Crystal record: Y3MnAl3Pb2 (P-62m)

This crystal was built from Y3MnAl3Ge2 (P-62m) by replacing Ge by Si, then replacing Si by Pb.

The geometry is from r2SCAN (VASP, 500 eV cutoff) under symmetry constraints. Single-point runs followed with PBEsol+SOC (VASP). Values from PBEsol (VASP) follow a separate relaxation.

Computing times, on virtual CPUs of a shared Intel Xeon server
Method | k-points | One run
r2SCAN (VASP) | 6×6×8 | not given
r2SCAN (GPAW) | 6×6×8 | 6 min on 8 CPUs
PBEsol (VASP) | 6×6×8 | not given
PBEsol+SOC (VASP) | 6×6×8 | not given
MS2 (VASP) | 6×6×8 | not given
PBEsol+DMFT (w2dynamics) | 8×6×6 | not given
One run is the wall time to compute the 9-atom cell from scratch, at fixed geometry with those k-points, plus any analysis of its bands, orbitals and charges, which differs between methods. DMFT's k-points and times are for primitive cells, which can have fewer atoms, and one run covers its bands and all the iterations of its loop.

r2SCAN tends to overstate a metal's moments. The formation energy's elemental references include antiferromagnetic fcc Mn. The density of states is a broadened average over interpolated bands, and can be 20% or more from the value at the Fermi level itself. The spins were started parallel, and another order may lie lower.

The crystal is hexagonal (P-62m). Its primitive cell in JSON:
{"lattice_angstrom": [[7.3532, 0.0, 0.0], [-3.6766, 6.368, 0.0], [0.0, 0.0, 4.3722]], "species": ["Al", "Al", "Al", "Mn", "Pb", "Pb", "Y", "Y", "Y"], "fractional": [[0.7829, 0.0, 0.5], [0.2171, 0.2171, 0.5], [0.0, 0.7829, 0.5], [0.0, 0.0, 0.0], [0.3333, 0.6667, 0.5], [0.6667, 0.3333, 0.5], [0.3955, 0.0, 0.0], [0.6045, 0.6045, 0.0], [0.0, 0.3955, 0.0]]}

At 0 K, the machine-learned potential MACE-MPA-0 finds no imaginary vibration in a supercell of 18 atoms.

Method | Formation energy (eV/atom) | Spin moment per atom (μB) | Volume per atom (Å³) | Density of states at E_F (states/eV per atom)
r2SCAN | −0.492 | 0.32 | 22.75 | 0.52
PBEsol | −0.424 | 0.17 | 21.75 | 0.68
PBEsol+SOC | n/a | 0.18 | n/a | 0.70

It has no band gap in r2SCAN, and the states at the Fermi level are mainly Y d and Mn d. Dynamical mean-field theory (PBEsol+DMFT in w2dynamics; U = 6 eV and J = 0.76 eV on Mn d) describes the paramagnet at 600 K. Such results depend on U and J. The paramagnet is a metal whose carriers scatter strongly off the large moments of Mn, so no mass enhancement is given. It has unscreened d moments of up to 2.5 μB.